Computed properties of Sr2RuNbO6 (C2/m)

The starting structure is that of SrRuO3 (Imma), with 1/2 of the Ru replaced by Nb in one ordered arrangement.

How was it computed?
VASP relaxed the cell in PBEsol, with PBE PAW potentials (O, Sr_sv, Nb_sv, Ru_pv), a 520 eV cutoff, Gaussian smearing of 0.1 eV. A copy was also relaxed with the machine-learned potential MACE-MPA-0.

Computing times, on virtual CPUs of a shared server
Method | k-points | One run
PBEsol (VASP) | 7×7×7 | 2.2 min on 8 CPUs
MACE-MPA-0 | n/a | under 1 s on 1 CPU
One run is the wall time to compute the 10-atom cell from scratch, at fixed geometry with those k-points, plus any analysis of its bands, orbitals and charges, which differs between methods.

The density of states is a broadened average over interpolated bands, and can be 20% or more from the value at the Fermi level itself. PBEsol often misses the gap of magnetic compounds like this one. The spins were started parallel, and another order may lie lower.

Where are the atoms?
Monoclinic, C2/m (No. 12), with a = 9.681 Å, b = 5.579 Å, c = 5.618 Å, β = 125.4°
O 8j (0.479, 0.251, 0.230), 4i (0.249, 0, 0.707)
Sr 4i (0.249, 0, 0.248)
Nb 2c (0, 0, 1/2)
Ru 2b (0, 1/2, 0)

What does the calculation predict?
Property | PBEsol | MACE-MPA-0
Formation energy (eV/atom) | −2.561 | −2.516
Spin moment per atom (μB) | 0.10 | n/a
Volume per atom (Å³) | 12.36 | 13.07
Bulk modulus (GPa) | n/a | 153
Density of states at E_F (states/eV per atom) | 0.33 | n/a

It has no band gap in PBEsol, and the states at the Fermi level are mainly Ru d.

What is known of its stability?
At 0 K, MACE-MPA-0 finds it unstable, with imaginary vibration in a supercell of 80 atoms (down to 48i cm⁻¹).